Relaxed structures: YB2

Films of YB2 with (11-20) faces were cut to different thicknesses. Each has the bulk's composition, and bare surfaces. The in-plane lattice was held at the bulk's, and all atoms relaxed.

The (11-20) surface of YB2 (P6/mmm), 6.5 Å film, relaxed in PBEsol (GPAW):
12
Lattice="3.8172 0 0 0 5.6676 0 0 0 17.9109" pbc="T T F"
Y 0 2.834 6.335
B 1.909 0.818 6.748
B 1.909 4.849 6.748
B 1.909 1.926 8.062
B 1.909 3.741 8.062
Y 0 0 8.204
Y 0 2.834 9.707
B 1.909 0.907 9.849
B 1.909 4.76 9.849
B 1.909 2.016 11.163
B 1.909 3.652 11.163
Y 0 0 11.576

The (11-20) surface of YB2 (P6/mmm), 8.2 Å film, relaxed in PBEsol (GPAW):
15
Lattice="3.8172 0 0 0 5.6676 0 0 0 19.5479" pbc="T T F"
Y 0 2.834 6.379
B 1.909 0.815 6.758
B 1.909 4.853 6.758
B 1.909 1.926 8.109
B 1.909 3.742 8.109
Y 0 0 8.19
B 1.909 0.955 9.774
Y 0 2.834 9.774
B 1.909 4.713 9.774
Y 0 0 11.358
B 1.909 1.926 11.439
B 1.909 3.742 11.439
B 1.909 0.815 12.79
B 1.909 4.853 12.79
Y 0 2.834 13.169

The (11-20) surface of YB2 (P6/mmm), 9.8 Å film, relaxed in PBEsol (GPAW):
18
Lattice="3.8172 0 0 0 5.6676 0 0 0 21.1849" pbc="T T F"
Y 0 2.834 6.349
B 1.909 0.821 6.758
B 1.909 4.847 6.758
B 1.909 1.924 8.109
B 1.909 3.744 8.109
Y 0 0 8.184
Y 0 2.834 9.742
B 1.909 0.934 9.802
B 1.909 4.734 9.802
Y 0 0 11.443
B 1.909 1.9 11.383
B 1.909 3.768 11.383
Y 0 2.834 13.001
B 1.909 0.91 13.075
B 1.909 4.757 13.075
B 1.909 2.013 14.427
B 1.909 3.655 14.427
Y 0 0 14.836

The (11-20) surface of YB2 (P6/mmm), 11.5 Å film, relaxed in PBEsol (GPAW):
21
Lattice="3.8172 0 0 0 5.6676 0 0 0 22.8218" pbc="T T F"
Y 0 2.834 6.379
B 1.909 0.817 6.763
B 1.909 4.851 6.763
B 1.909 1.924 8.112
B 1.909 3.743 8.112
Y 0 0 8.188
B 1.909 0.939 9.807
Y 0 2.834 9.751
B 1.909 4.728 9.807
Y 0 0 11.411
B 1.909 1.904 11.411
B 1.909 3.763 11.411
B 1.909 0.939 13.015
B 1.909 4.728 13.015
Y 0 2.834 13.071
Y 0 0 14.634
B 1.909 1.924 14.709
B 1.909 3.743 14.709
B 1.909 0.817 16.058
B 1.909 4.851 16.058
Y 0 2.834 16.443
